Relaxed structures: K2AgAs

In K2AgAs, a fraction x of the As atoms was replaced by Sb. Every composition used one cell of 8 atoms with 2 of these sites, and the atoms and the lattice relaxed.

K2AgAs (Cmcm), relaxed in PBE (VASP):
{"group": "Cmcm", "cell": {"a": 10.132, "b": 7.951, "c": 6.139}, "sites": [["Ag", "4b", 0, 0.5, 0], ["As", "4c", 0, 0.2418, 0.25], ["K", "8g", 0.1724, 0.144, 0.75]]}
